Relaxed structures: TiSSe

In a sheet of TiSSe, one S atom in 12 was replaced by N, Cl or As. All runs used one cell of 36 atoms, in which the atoms and the in-plane lattice relaxed.

N substituting for S in a sheet of TiSSe, 1 in 12, relaxed in PBEsol (VASP):
36
Lattice="0 11.7761 0 -10.1984 -5.888 0 0 0 15.9752" pbc="T T F"
Se -6.813 -3.933 6.528
Se -8.494 -0.973 6.53
Se -5.108 -0.982 6.53
Se -1.746 -1.008 6.454
Se -6.794 1.955 6.53
Se -3.386 1.955 6.528
Se 0 2.016 6.454
Se -8.453 4.88 6.454
Se -5.09 4.906 6.53
Se -1.704 4.915 6.53
Se -3.404 7.843 6.53
Se 0 7.866 6.528
Ti -8.657 -4.998 8.146
Ti -1.542 0.89 8.146
Ti 0 9.996 8.146
Ti -6.832 -1.989 8.162
Ti -3.413 -1.97 8.153
Ti -8.505 1.023 8.162
Ti -5.06 0.966 8.162
Ti -6.786 3.918 8.153
Ti -3.366 3.899 8.162
Ti 0 3.941 8.153
Ti -5.139 6.854 8.162
Ti -1.693 6.911 8.162
N 0 0 8.829
S -8.529 -2.986 9.483
S -5.113 -2.952 9.498
S -6.799 0 9.483
S -3.348 -0.005 9.483
S -5.085 2.936 9.498
S -1.67 2.902 9.483
S -8.52 2.991 9.483
S -6.85 5.883 9.483
S -3.399 5.888 9.483
S 0 5.904 9.498
S -1.679 8.879 9.483

Cl substituting for S in a sheet of TiSSe, 1 in 12, relaxed in PBEsol (VASP):
36
Lattice="0 11.8215 0 -10.2378 -5.9108 0 0 0 15.9752" pbc="T T F"
Se -6.79 -3.92 6.49
Se -8.524 -0.985 6.508
Se -5.123 -0.979 6.508
Se -1.694 -0.978 6.507
Se -6.828 1.964 6.508
Se -3.447 1.99 6.49
Se 0 1.956 6.507
Se -8.544 4.933 6.507
Se -5.115 4.932 6.508
Se -1.713 4.926 6.508
Se 0 7.841 6.49
Se -3.409 7.875 6.508
Ti -8.426 -4.865 8.059
Ti -3.395 -1.96 8.115
Ti -6.795 -1.949 8.142
Ti -8.528 0.949 8.142
Ti -5.152 1 8.142
Ti -1.812 1.046 8.059
Ti 0 3.92 8.115
Ti -6.843 3.951 8.115
Ti -3.442 3.962 8.142
Ti -5.085 6.911 8.142
Ti -1.71 6.859 8.142
Ti 0 9.73 8.059
S -8.516 -2.967 9.467
S -5.094 -2.941 9.488
S -6.825 0 9.512
S -3.41 0.019 9.467
Cl 0 0 9.475
S -8.549 2.948 9.467
S -1.722 2.944 9.467
S -5.144 2.97 9.488
S -6.827 5.93 9.467
S -3.413 5.911 9.512
S 0 5.882 9.488
S -1.689 8.859 9.467

As substituting for S in a sheet of TiSSe, 1 in 12, relaxed in PBEsol (VASP):
36
Lattice="0 11.8281 0 -10.2434 -5.9141 0 0 0 15.9752" pbc="T T F"
Se -6.83 -3.943 6.494
Se -8.537 -0.982 6.496
Se -5.125 -0.988 6.496
Se -1.709 -0.987 6.499
Se -6.825 1.97 6.496
Se -3.413 1.971 6.494
Se 0 1.974 6.499
Se -8.534 4.927 6.499
Se -5.119 4.926 6.496
Se -1.707 4.932 6.496
Se -3.418 7.884 6.496
Se 0 7.887 6.494
Ti -8.547 -4.935 8.126
Ti -6.846 -1.978 8.119
Ti -3.423 -1.976 8.127
Ti -8.534 1.004 8.119
Ti -5.107 0.974 8.119
Ti -1.696 0.979 8.126
Ti -6.821 3.938 8.127
Ti -3.397 3.936 8.119
Ti 0 3.952 8.127
Ti -5.137 6.888 8.119
Ti -1.71 6.918 8.119
Ti 0 9.87 8.126
S -5.134 -2.964 9.456
S -8.549 -2.947 9.467
S -6.829 0 9.456
S -3.417 -0.016 9.467
S -8.521 2.963 9.467
S -5.11 2.95 9.456
S -1.695 2.967 9.467
S -6.827 5.898 9.467
S -3.414 5.914 9.456
S 0 5.928 9.456
S -1.722 8.877 9.467
As 0 0 9.666

As substituting for S in a sheet of TiSSe, 1 in 12, relaxed in r2SCAN (VASP):
36
Lattice="0 12.0708 0 -10.4536 -6.0354 0 0 0 15.9752" pbc="T T F"
Se -6.974 -4.026 6.511
Se -8.717 -1.011 6.507
Se -5.22 -1.009 6.507
Se -1.736 -1.002 6.542
Se -6.97 2.019 6.507
Se -3.48 2.009 6.511
Se 0 2.005 6.542
Se -8.717 5.033 6.542
Se -5.234 5.027 6.507
Se -1.736 5.025 6.507
Se -3.484 8.055 6.507
Se 0 8.053 6.511
Ti -6.982 -2.017 8.096
Ti -3.485 -2.012 8.132
Ti -8.71 1.02 8.096
Ti -5.216 0.998 8.096
Ti -6.969 4.024 8.132
Ti -3.472 4.018 8.096
Ti 0 4.024 8.132
Ti -5.238 7.033 8.096
Ti -1.744 7.055 8.096
Ti -8.726 -5.038 8.156
Ti -1.727 0.997 8.156
Ti 0 10.076 8.156
S -5.241 -3.026 9.429
S -6.969 0 9.422
S -5.213 3.009 9.429
S -3.485 6.035 9.422
S 0 6.052 9.429
S -8.714 -2.994 9.456
S -3.504 -0.014 9.456
S -8.689 3.008 9.456
S -1.74 3.042 9.456
S -6.949 6.021 9.456
S -1.764 9.043 9.456
As 0 0 9.669
